Co2Ni3Pt3Al4 (Pc)

This crystal was modelled from CoNi3Al2 (Cm; itself made from Al by substitution) by making a 2 + 2 superlattice of Ni and Pt (010) planes (on the ordered crystal's own axes).

How was it computed?
Structure relaxed by PBEsol in the program VASP. Also run on that structure: r2SCAN (VASP). Relaxed separately: the machine-learned potential PET-OMat-S.

Computing times, on virtual CPUs of a shared Intel Xeon server
Method | k-points | One run
PBEsol (VASP) | 6×6×3 | 7.2 min on 16 CPUs
r2SCAN (VASP) | 6×6×3 | 34 min on 16 CPUs
PET-OMat-S | n/a | under 1 s on 1 CPU
One run is the wall time to compute the 24-atom cell from scratch, at fixed geometry with those k-points, plus any analysis of its bands, orbitals and charges, which differs between methods.

The spins were started parallel, and another order may lie lower.

Where are the atoms?
data_Co2Ni3Pt3Al4
_symmetry_space_group_name_H-M 'Pc'
_symmetry_Int_Tables_number 7
_cell_length_a 5.275
_cell_length_b 5.41
_cell_length_c 10.882
_cell_angle_alpha 90
_cell_angle_beta 101.75
_cell_angle_gamma 90
loop_
_atom_site_label
_atom_site_fract_x
_atom_site_fract_y
_atom_site_fract_z
Al1 0.5249 0.628 0.0049
Al2 0.527 0.1178 0.0118
Al3 0.1529 0.6313 0.3262
Al4 0.1521 0.109 0.3237
Co1 0.6427 0.6465 0.3369
Co2 0.6441 0.0987 0.3362
Pt1 0.0105 0.3634 0.4867
Ni1 0.007 0.1281 0.9923
Pt2 0.8328 0.371 0.1747
Ni2 0.8326 0.129 0.6711
Pt3 0.3354 0.3697 0.1694
Ni3 0.338 0.1287 0.6661

What does the calculation predict?
Formation energy (eV/atom): PBEsol gives −0.469, PET-OMat-S gives −0.472
Spin moment per atom (μB): PBEsol gives 0.21, r2SCAN gives 0.31
Volume per atom (Å³): PBEsol gives 12.67, PET-OMat-S gives 13.10
Bulk modulus (GPa): PET-OMat-S gives 169

It has no band gap in PBEsol, and the states at the Fermi level are mainly Co d and Ni d.

What is known of its stability?
At 0 K, PET-OMat-S finds no imaginary vibration at the zone centre.